Relaxed structures: SrRuO3

In SrRuO3 at 10 GPa, every Ru atom was replaced by Nb or Sn. Each began in the structure of SrRuO3, and the atoms and the lattice relaxed at 10 GPa within its symmetry.

SrNbO3 (Pm-3m), at 10 GPa, relaxed in PBEsol (VASP):
{"group": "Pm-3m", "cell": {"a": 3.955}, "sites": [["Nb", "1a", 0, 0, 0], ["O", "3d", 0, 0, 0.5], ["Sr", "1b", 0.5, 0.5, 0.5]]}

SrSnO3 (Pm-3m), at 10 GPa, relaxed in PBEsol (VASP):
{"group": "Pm-3m", "cell": {"a": 3.989}, "sites": [["O", "3d", 0, 0, 0.5], ["Sn", "1a", 0, 0, 0], ["Sr", "1b", 0.5, 0.5, 0.5]]}
